Relaxed structures: Zn3S2Se

A uniaxial stress strained Zn3S2Se along [100]. Positive strain is tensile. Indices refer to the conventional cell of the ordered crystal (Cc). On the cubic axes of the simpler crystal in which S and Se aren't told apart, [100] is of the type <211>. The atoms and the rest of the lattice relaxed, so that the only stress is the imposed one.

Zn3S2Se (Cc), -0.8% uniaxial strain along [100], relaxed in LDA (GPAW):
{"group": "Cc", "cell": {"a": 6.528, "b": 11.439, "c": 6.571, "beta": 109.03}, "sites": [["S", "4a", 0.2063, 0.0829, 0.8742], ["S", "4a", 0.2074, 0.2473, 0.3738], ["Se", "4a", 0.2069, 0.4153, 0.875], ["Zn", "4a", 0.0755, 0.4098, 0.4909], ["Zn", "4a", 0.0788, 0.2435, 0.0039], ["Zn", "4a", 0.0946, 0.0827, 0.5049]]}

Zn3S2Se (Cc), -1.6% uniaxial strain along [100], relaxed in LDA (GPAW):
{"group": "Cc", "cell": {"a": 6.475, "b": 11.48, "c": 6.563, "beta": 108.57}, "sites": [["S", "4a", 0.2056, 0.0829, 0.8738], ["S", "4a", 0.2069, 0.2473, 0.3735], ["Se", "4a", 0.2062, 0.4152, 0.8746], ["Zn", "4a", 0.0762, 0.4098, 0.4912], ["Zn", "4a", 0.0795, 0.2435, 0.0044], ["Zn", "4a", 0.0952, 0.0827, 0.5052]]}

Zn3S2Se (Cc), -2.4% uniaxial strain along [100], relaxed in LDA (GPAW):
{"group": "Cc", "cell": {"a": 6.422, "b": 11.521, "c": 6.555, "beta": 108.1}, "sites": [["S", "4a", 0.4577, 0.2528, 0.1268], ["S", "4a", 0.4592, 0.4172, 0.6265], ["Se", "4a", 0.4586, 0.0848, 0.6258], ["Zn", "4a", 0.0683, 0.0827, 0.4945], ["Zn", "4a", 0.0839, 0.2434, 0.9952], ["Zn", "4a", 0.0872, 0.4098, 0.5085]]}

Zn3S2Se (Cc), -2.4% uniaxial strain along [100], other dimensions held, relaxed in LDA (GPAW):
{"group": "Cc", "cell": {"a": 6.423, "b": 11.401, "c": 6.561, "beta": 109.01}, "sites": [["S", "4a", 0.4579, 0.2528, 0.1269], ["S", "4a", 0.4593, 0.4171, 0.6267], ["Se", "4a", 0.4587, 0.0848, 0.6258], ["Zn", "4a", 0.0681, 0.0826, 0.4942], ["Zn", "4a", 0.0838, 0.2433, 0.9951], ["Zn", "4a", 0.0871, 0.4097, 0.5085]]}
